Relaxed structures: PtAl

In PtAl, one Al atom in 16 was replaced by Mo or Ru. All runs used one cell of 32 atoms, in which the atoms and the lattice relaxed.

PtAl (P213), relaxed in r2SCAN+D3(BJ)-ATM:
{"group": "P2_13", "cell": {"a": 4.865}, "sites": [["Al", "4a", 0.1558, 0.6558, 0.8442], ["Pt", "4a", 0.1547, 0.8453, 0.3453]]}

Mo substituting for Al in PtAl (P213), 1 in 16, spin-polarized, relaxed in r2SCAN:
{"group": "R3", "cell": {"a": 13.803, "c": 8.549}, "sites": [["Al", "9b", 0.0515, 0.3536, 0.1986], ["Al", "9b", 0.0523, 0.8555, 0.1991], ["Al", "9b", 0.1385, 0.1169, 0.8635], ["Al", "9b", 0.147, 0.6983, 0.1978], ["Al", "9b", 0.1665, 0.8329, 0.7392], ["Mo", "3a", 0, 0, 0.3977], ["Pt", "3a", 0, 0, 0.076], ["Pt", "9b", 0, 0.4994, 0.0931], ["Pt", "9b", 0.0207, 0.6364, 0.6378], ["Pt", "9b", 0.023, 0.1372, 0.6414], ["Pt", "9b", 0.0322, 0.2191, 0.9695], ["Pt", "9b", 0.1851, 0.4646, 0.9688]]}

Mo substituting for Al in PtAl (P213), 1 in 16, spin-polarized, relaxed in PBEsol:
{"group": "R3", "cell": {"a": 13.771, "c": 8.522}, "sites": [["Al", "9b", 0, 0.4999, 0.4059], ["Al", "9b", 0.0515, 0.3537, 0.1991], ["Al", "9b", 0.0521, 0.8546, 0.1987], ["Al", "9b", 0.1378, 0.1166, 0.8639], ["Al", "9b", 0.1465, 0.6976, 0.1979], ["Mo", "3a", 0, 0, 0.3957], ["Pt", "3a", 0, 0, 0.0773], ["Pt", "9b", 0.0206, 0.6363, 0.6379], ["Pt", "9b", 0.0218, 0.1354, 0.6395], ["Pt", "9b", 0.0326, 0.2195, 0.969], ["Pt", "9b", 0.1666, 0.3341, 0.4269], ["Pt", "9b", 0.1857, 0.4665, 0.9701]]}

Ru substituting for Al in PtAl (P213), 1 in 16, relaxed in r2SCAN:
{"group": "R3", "cell": {"a": 13.769, "c": 8.537}, "sites": [["Al", "9b", 0.0505, 0.859, 0.2044], ["Al", "9b", 0.0523, 0.3544, 0.1984], ["Al", "9b", 0.1383, 0.1164, 0.8638], ["Al", "9b", 0.1506, 0.6985, 0.1942], ["Al", "9b", 0.166, 0.8321, 0.7389], ["Pt", "3a", 0, 0, 0.0756], ["Pt", "9b", 0.0197, 0.6372, 0.6372], ["Pt", "9b", 0.024, 0.1388, 0.6427], ["Pt", "9b", 0.0331, 0.2186, 0.9696], ["Pt", "9b", 0.1662, 0.3335, 0.4266], ["Pt", "9b", 0.1812, 0.4609, 0.966], ["Ru", "3a", 0, 0, 0.3987]]}

Ru substituting for Al in PtAl (P213), 1 in 16, relaxed in PBEsol:
{"group": "R3", "cell": {"a": 13.731, "c": 8.522}, "sites": [["Al", "9b", 0.0504, 0.8589, 0.2042], ["Al", "9b", 0.0524, 0.3546, 0.1984], ["Al", "9b", 0.138, 0.1162, 0.8641], ["Al", "9b", 0.1508, 0.6984, 0.194], ["Al", "9b", 0.166, 0.8322, 0.7387], ["Pt", "3a", 0, 0, 0.0772], ["Pt", "9b", 0.0189, 0.6368, 0.6368], ["Pt", "9b", 0.0231, 0.1381, 0.6424], ["Pt", "9b", 0.0335, 0.2185, 0.9693], ["Pt", "9b", 0.1664, 0.3336, 0.4274], ["Pt", "9b", 0.1809, 0.461, 0.9658], ["Ru", "3a", 0, 0, 0.3992]]}

Ru substituting for Al in PtAl (P213), 1 in 16, relaxed in r2SCAN+D3(BJ)-ATM:
{"group": "R3", "cell": {"a": 13.732, "c": 8.515}, "sites": [["Al", "9b", 0.0504, 0.8588, 0.2043], ["Al", "9b", 0.0523, 0.3544, 0.1984], ["Al", "9b", 0.1382, 0.1164, 0.8639], ["Al", "9b", 0.1506, 0.6986, 0.1943], ["Al", "9b", 0.166, 0.8321, 0.7388], ["Pt", "3a", 0, 0, 0.076], ["Pt", "9b", 0.0196, 0.6371, 0.6372], ["Pt", "9b", 0.0239, 0.1387, 0.6427], ["Pt", "9b", 0.033, 0.2186, 0.9696], ["Pt", "9b", 0.1662, 0.3335, 0.4267], ["Pt", "9b", 0.1812, 0.4609, 0.9659], ["Ru", "3a", 0, 0, 0.3988]]}
